Relaxed structures: CsKPdBr4

Shear strain was applied to CsKPdBr4 between [100] and [010]. The strain is the decrease of the right angle between them, in hundredths of a radian. Indices refer to the conventional cell of the ordered crystal (Pmmm). Only the atoms relaxed in the strained cells.

CsKPdBr4 (Pmmm), +2.25% shear strain between [100] and [010], relaxed in PBE:
{"group": "P2/m", "cell": {"a": 4.663, "b": 8.082, "c": 7.51, "beta": 91.29}, "sites": [["Br", "4o", 0.0032, 0.2142, 0.2354], ["Cs", "1e", 0.5, 0.5, 0], ["K", "1g", 0.5, 0, 0.5], ["Pd", "1a", 0, 0, 0]]}

CsKPdBr4 (Pmmm), +4.5% shear strain between [100] and [010], relaxed in PBE:
{"group": "P2/m", "cell": {"a": 4.664, "b": 8.082, "c": 7.511, "beta": 92.58}, "sites": [["Br", "4o", 0.0063, 0.2143, 0.2353], ["Cs", "1e", 0.5, 0.5, 0], ["K", "1g", 0.5, 0, 0.5], ["Pd", "1a", 0, 0, 0]]}

CsKPdBr4 (Pmmm), +6.75% shear strain between [100] and [010], relaxed in PBE:
{"group": "P2/m", "cell": {"a": 4.666, "b": 8.082, "c": 7.514, "beta": 93.87}, "sites": [["Br", "4o", 0.0092, 0.2145, 0.2352], ["Cs", "1e", 0.5, 0.5, 0], ["K", "1g", 0.5, 0, 0.5], ["Pd", "1a", 0, 0, 0]]}
